Relaxed structures: PbZrO3

A uniaxial stress strained PbZrO3 along [010]. Positive strain is tensile. The atoms and the rest of the lattice relaxed, so that the only stress is the imposed one.

PbZrO3 (Pnma), +1% uniaxial strain along [010], relaxed in PBEsol (VASP):
{"group": "Pnma", "cell": {"a": 5.818, "b": 8.307, "c": 5.787}, "sites": [["O", "4c", 0.0121, 0.75, 0.0682], ["O", "8d", 0.2106, 0.5349, 0.7101], ["Pb", "4c", 0.0218, 0.25, 0.4966], ["Zr", "4a", 0, 0, 0]]}

PbZrO3 (Pnma), +2% uniaxial strain along [010], relaxed in PBEsol (VASP):
{"group": "Pnma", "cell": {"a": 5.803, "b": 8.389, "c": 5.765}, "sites": [["O", "4c", 0.0124, 0.75, 0.0646], ["O", "8d", 0.2069, 0.5321, 0.7062], ["Pb", "4c", 0.0224, 0.25, 0.4994], ["Zr", "4a", 0, 0, 0]]}

PbZrO3 (Pnma), +3% uniaxial strain along [010], relaxed in PBEsol (VASP):
{"group": "Pnma", "cell": {"a": 5.787, "b": 8.471, "c": 5.746}, "sites": [["O", "4c", 0.0126, 0.75, 0.0613], ["O", "8d", 0.2037, 0.5294, 0.703], ["Pb", "4c", 0.0229, 0.25, 0.502], ["Zr", "4a", 0, 0, 0]]}

PbZrO3 (Pnma), +3% uniaxial strain along [010], other dimensions held, relaxed in PBEsol (VASP):
{"group": "Pnma", "cell": {"a": 5.831, "b": 8.471, "c": 5.811}, "sites": [["O", "4c", 0.0132, 0.75, 0.0629], ["O", "8d", 0.2079, 0.5307, 0.7076], ["Pb", "4c", 0.0221, 0.25, 0.5011], ["Zr", "4a", 0, 0, 0]]}
